Ta5Cr2 (C2/m)

Ta5Cr2 was modelled from Ta5Mo2 (C2/m) by replacing Mo by Cr.

The DFT code relaxed the cell in r2SCAN, with the DFT code's soft PAW datasets, plane waves to 500 eV, Gaussian smearing of 0.1 eV. A copy was also relaxed with PBEsol and the machine-learned potential MACE-MPA-0.

Computing times, on virtual CPUs of a shared AMD EPYC server
Method | k-points | One run
r2SCAN | 12×12×5 | 1.7 min on 1 CPU
PBEsol | 12×12×5 | 83 s on 1 CPU
r2SCAN+rVV10 | 12×12×5 | 66 s on 1 CPU
MACE-MPA-0 | n/a | under 1 s on 1 CPU
One run is the wall time to compute the 7-atom cell from scratch, at fixed geometry with those k-points, plus any analysis of its bands, orbitals and charges, which differs between methods.

The properties listed below are for a state with no moment on Cr. The density of states is a broadened average over interpolated bands, and can be 20% or more from the value at the Fermi level itself.

The crystal is monoclinic (C2/m). Its primitive cell in JSON:
{"lattice_angstrom": [[5.0861, -1.5743, -0.0349], [5.0861, 1.5743, -0.0349], [-1.1593, 0.0, 7.0797]], "species": ["Cr", "Cr", "Ta", "Ta", "Ta", "Ta", "Ta"], "fractional": [[0.431, 0.431, 0.2827], [0.569, 0.569, 0.7173], [0.0, 0.0, 0.0], [0.1309, 0.1309, 0.4339], [0.8691, 0.8691, 0.5661], [0.2708, 0.2708, 0.8447], [0.7292, 0.7292, 0.1553]]}

Property | r2SCAN | PBEsol | MACE-MPA-0
Formation energy (eV/atom) | 0.080 | 0.022 | 0.003
Volume per atom (Å³) | 16.18 | 15.84 | 16.27
Bulk modulus (GPa) | 215 | 220 | 232
Density of states at E_F (states/eV per atom) | 0.92 | 0.97 | n/a
Shear modulus (GPa) | 64 | 64 | 78
Debye temperature from elasticity (K) | 275 | 275 | 305
Highest phonon at Γ (cm⁻¹) | n/a | 251 | 240

It has no band gap in r2SCAN, and the states at the Fermi level are mainly Ta d and Cr d.

At 0 K, PBEsol finds no imaginary vibration at the zone centre. In r2SCAN it is unstable against its elements.